Tetragonal SrNb2Au2 from first principles

SrNb2Au2 was modelled from SrNb2Ir2 (I4/mmm) by replacing Ir by Au.

How was it computed?
The geometry is from r2SCAN (our DFT code, 500 eV cutoff) under symmetry constraints. Values from the hybrid HSE06 (our DFT code), PBEsol (our DFT code) and the hybrid HISS (our DFT code) follow a separate relaxation.

Computing times, on virtual CPUs of a shared AMD EPYC server
Method | k-points | One run
r2SCAN (our DFT code) | 8×8×8 | 34 s on 1 CPU
r2SCAN (GPAW) | 8×8×8 | not given
PBEsol (our DFT code) | 8×8×8 | 28 s on 1 CPU
r2SCAN+SOC (our DFT code) | 8×8×8 | 1.7 min on 1 CPU
HSE06 (our DFT code) | 7×7×7 | 50 s on 4 CPUs
HISS (our DFT code) | 7×7×7 | 74 s on 4 CPUs
One run is the wall time to compute the 5-atom cell from scratch, at fixed geometry with those k-points, plus any analysis of its bands, orbitals and charges, which differs between methods.

The cell's proportions changed by 52% as it relaxed. A machine-learned potential finds that this structure, once disturbed, distorts and gains at least 55 meV per atom. HSE06 tends to make a metal's bands too wide and its moments too large, so a GGA is often nearer to measurement. HISS tends to make a metal's bands too wide and its moments too large, so a GGA is often nearer to measurement. HISS is a doubly range-separated hybrid on PBE, with exact exchange only at middle range. The density of states is a broadened average over interpolated bands, and can be 20% or more from the value at the Fermi level itself.

Where are the atoms?
The crystal is tetragonal (I4/mmm). Its primitive cell in POSCAR format:
SrNb2Au2
1.0
0 -3.964 0
-3.964 0 0
1.982 -1.982 -7.0428
Sr Nb Au
1 2 2
Direct
0 0 0
0.75 0.75 0.5
0.25 0.25 0.5
0.3976 0.6024 0.2047
0.6024 0.3976 0.7953

What does the calculation predict?
Method | Formation energy (eV/atom) | Volume per atom (Å³) | Density of states at E_F (states/eV per atom) | Highest phonon at Γ (cm⁻¹)
r2SCAN | −0.079 | 22.13 | 0.99 | n/a
HSE06 | 0.040 | 22.09 | 0.82 | 174
PBEsol | −0.040 | 21.46 | 1.00 | n/a
HISS | n/a | 22.08 | 0.86 | n/a

It has no band gap in r2SCAN, and the states at the Fermi level are mainly Nb d. It has none in HSE06 or HISS either. The machine-learned potential SevenNet-0 has no result, as it relaxes the parent to another structure.

What is known of its stability?
At 0 K, PBEsol finds it unstable against strain.